Relaxed structures: PtNiF2

Films of PtNiF2 with (11-20) faces were cut to different thicknesses. Each has the bulk's composition, and bare surfaces. Indices refer to the conventional cell of the ordered crystal (R-3m). The in-plane lattice was held at the bulk's, and all atoms relaxed.

PtNiF2 (R-3m), spin-polarized, relaxed in PBEsol:
{"group": "R-3m", "cell": {"a": 2.724, "c": 28.482}, "sites": [["F", "6c", 0, 0, 0.3746], ["Ni", "3a", 0, 0, 0], ["Pt", "3b", 0, 0, 0.5]]}

PtNiF2 (R-3m), spin-polarized, relaxed in r2SCAN+rVV10:
{"group": "R-3m", "cell": {"a": 2.752, "c": 25.944}, "sites": [["F", "6c", 0, 0, 0.3775], ["Ni", "3a", 0, 0, 0], ["Pt", "3b", 0, 0, 0.5]]}

The (11-20) surface of PtNiF2 (R-3m), 4.2 Å film, spin-polarized, relaxed in r2SCAN:
12
Lattice="9.2365 0.1296 0 -0.8935 4.7045 0 0 0 15.8163" pbc="T T F"
F 8.111 0.771 6.371
Ni -0.447 2.352 6.436
F 0.232 4.064 6.371
Pt 4.618 0.065 6.709
Ni 0 0 7.908
F 0.775 1.824 7.908
Pt 4.171 2.417 7.908
F 7.568 3.01 7.908
Pt 4.618 0.065 9.108
F 8.111 0.771 9.445
Ni -0.447 2.352 9.38
F 0.232 4.064 9.445

The (11-20) surface of PtNiF2 (R-3m), 4.2 Å film, spin-polarized, relaxed in PBEsol:
12
Lattice="9.6194 0.226 0 -0.8805 4.6358 0 0 0 15.8163" pbc="T T F"
F 8.478 0.845 6.386
Ni -0.44 2.318 6.443
F 0.261 4.017 6.386
Pt 4.81 0.113 6.711
Ni 0 0 7.908
F 0.809 1.79 7.908
Pt 4.369 2.431 7.908
F 7.93 3.071 7.908
Pt 4.81 0.113 9.105
F 8.478 0.845 9.431
Ni -0.44 2.318 9.374
F 0.261 4.017 9.431

The (11-20) surface of PtNiF2 (R-3m), 4.2 Å film, spin-polarized, relaxed in r2SCAN+rVV10:
12
Lattice="8.7924 0.0529 0 -0.8893 4.6823 0 0 0 15.8163" pbc="T T F"
F 7.666 0.684 6.369
Ni -0.445 2.341 6.433
F 0.237 4.051 6.369
Pt 4.396 0.026 6.71
Ni 0 0 7.908
F 0.774 1.821 7.908
Pt 3.952 2.368 7.908
F 7.129 2.915 7.908
Pt 4.396 0.026 9.107
F 7.666 0.684 9.447
Ni -0.445 2.341 9.383
F 0.237 4.051 9.447

The (11-20) surface of PtNiF2 (R-3m), 7.0 Å film, spin-polarized, relaxed in r2SCAN:
20
Lattice="9.2365 0.1296 0 -0.8935 4.7045 0 0 0 18.6326" pbc="T T F"
F 8.1 0.768 6.202
F 0.243 4.066 6.202
Ni -0.447 2.352 6.282
Pt 4.618 0.065 6.899
Ni 0 0 7.71
F 0.743 1.825 7.761
F 7.6 3.009 7.761
Pt 4.171 2.417 7.978
Pt 4.618 0.065 9.316
F 8.101 0.667 9.316
Ni -0.447 2.352 9.316
F 0.242 4.167 9.316
Pt 4.171 2.417 10.655
Ni 0 0 10.923
F 0.743 1.825 10.871
F 7.6 3.009 10.871
Pt 4.618 0.065 11.734
F 8.1 0.768 12.431
Ni -0.447 2.352 12.351
F 0.243 4.066 12.431

The (11-20) surface of PtNiF2 (R-3m), 7.0 Å film, spin-polarized, relaxed in PBEsol:
20
Lattice="9.6194 0.226 0 -0.8805 4.6358 0 0 0 18.6326" pbc="T T F"
F 8.473 0.842 6.219
F 0.266 4.02 6.219
Ni -0.44 2.318 6.282
Pt 4.81 0.113 6.885
Ni 0 0 7.716
F 0.765 1.807 7.777
F 7.974 3.054 7.777
Pt 4.369 2.431 8.011
Pt 4.81 0.113 9.316
F 8.469 0.739 9.316
Ni -0.44 2.318 9.316
F 0.27 4.123 9.316
Pt 4.369 2.431 10.621
Ni 0 0 10.917
F 0.765 1.807 10.856
F 7.974 3.054 10.856
Pt 4.81 0.113 11.748
F 8.473 0.842 12.414
Ni -0.44 2.318 12.351
F 0.266 4.02 12.414

The (11-20) surface of PtNiF2 (R-3m), 7.0 Å film, spin-polarized, relaxed in r2SCAN+rVV10:
20
Lattice="8.7924 0.0529 0 -0.8893 4.6823 0 0 0 18.6326" pbc="T T F"
F 7.654 0.682 6.204
F 0.249 4.053 6.204
Ni -0.445 2.341 6.283
Pt 4.396 0.026 6.9
Ni 0 0 7.714
F 0.745 1.821 7.764
F 7.158 2.914 7.764
Pt 3.952 2.368 7.982
Pt 4.396 0.026 9.316
F 7.655 0.581 9.316
Ni -0.445 2.341 9.316
F 0.248 4.154 9.316
Pt 3.952 2.368 10.651
Ni 0 0 10.919
F 0.745 1.821 10.868
F 7.158 2.914 10.868
Pt 4.396 0.026 11.732
Ni -0.445 2.341 12.35
F 7.654 0.682 12.429
F 0.249 4.053 12.429

The (11-20) surface of PtNiF2 (R-3m), 8.4 Å film, spin-polarized, relaxed in r2SCAN:
24
Lattice="9.2365 0.1296 0 -0.8935 4.7045 0 0 0 20.0407" pbc="T T F"
F 8.097 0.769 6.111
F 0.245 4.065 6.111
Ni -0.447 2.352 6.204
Pt 4.618 0.065 7.008
Ni 0 0 7.618
F 0.739 1.825 7.683
F 7.604 3.009 7.683
Pt 4.171 2.417 8.085
F 8.091 0.662 9.219
F 0.252 4.172 9.219
Ni -0.447 2.352 9.255
Pt 4.618 0.065 9.444
Pt 4.171 2.417 10.597
Ni 0 0 10.785
F 0.699 1.82 10.822
F 7.644 3.014 10.822
Pt 4.618 0.065 11.956
F 8.051 0.657 12.358
Ni -0.447 2.352 12.423
F 0.292 4.177 12.358
Pt 4.171 2.417 13.033
Ni 0 0 13.837
F 0.692 1.713 13.93
F 7.651 3.121 13.93

The (11-20) surface of PtNiF2 (R-3m), 8.4 Å film, spin-polarized, relaxed in PBEsol:
24
Lattice="9.6194 0.226 0 -0.8805 4.6358 0 0 0 20.0407" pbc="T T F"
F 8.47 0.842 6.133
F 0.269 4.02 6.133
Ni -0.44 2.318 6.203
Pt 4.81 0.113 6.953
Ni 0 0 7.627
F 0.76 1.807 7.703
F 7.979 3.055 7.703
Pt 4.369 2.431 8.131
F 8.46 0.733 9.228
F 0.279 4.128 9.228
Ni -0.44 2.318 9.254
Pt 4.81 0.113 9.401
Pt 4.369 2.431 10.639
Ni 0 0 10.787
F 0.719 1.811 10.813
F 8.02 3.051 10.813
Pt 4.81 0.113 11.91
F 8.419 0.737 12.338
F 0.32 4.125 12.338
Ni -0.44 2.318 12.413
Pt 4.369 2.431 13.087
Ni 0 0 13.838
F 0.709 1.702 13.908
F 8.03 3.16 13.908

The (11-20) surface of PtNiF2 (R-3m), 8.4 Å film, spin-polarized, relaxed in r2SCAN+rVV10:
24
Lattice="8.7924 0.0529 0 -0.8893 4.6823 0 0 0 20.0407" pbc="T T F"
F 7.651 0.682 6.114
F 0.252 4.053 6.114
Ni -0.445 2.341 6.206
Pt 4.396 0.026 6.983
Ni 0 0 7.623
F 0.741 1.821 7.686
F 7.162 2.914 7.686
Pt 3.952 2.368 8.118
F 7.646 0.577 9.22
F 0.257 4.158 9.22
Ni -0.445 2.341 9.256
Pt 4.396 0.026 9.418
Pt 3.952 2.368 10.623
Ni 0 0 10.785
F 0.702 1.817 10.82
F 7.201 2.918 10.82
Pt 4.396 0.026 11.922
F 7.606 0.573 12.355
Ni -0.445 2.341 12.417
F 0.297 4.162 12.355
Pt 3.952 2.368 13.057
Ni 0 0 13.835
F 0.696 1.712 13.926
F 7.207 3.024 13.926
